Relaxed structures: PdTe2

Biaxial strain was applied to PdTe2 in the (0001) plane. Positive strain is tensile. The atoms and the rest of the lattice relaxed, so that the only stress is the imposed one.

PdTe2 (P-3m1), +3.6% biaxial strain in the (0001) plane, relaxed in PBEsol (VASP):
{"group": "P-3m1", "cell": {"a": 4.184, "c": 4.856}, "sites": [["Pd", "1a", 0, 0, 0], ["Te", "2d", "1/3", "2/3", 0.2625]]}

PdTe2 (P-3m1), +3.6% biaxial strain in the (0001) plane, other dimensions held, relaxed in PBEsol (VASP):
{"group": "P-3m1", "cell": {"a": 4.184, "c": 5.074}, "sites": [["Pd", "1a", 0, 0, 0], ["Te", "2d", "1/3", "2/3", 0.2554]]}
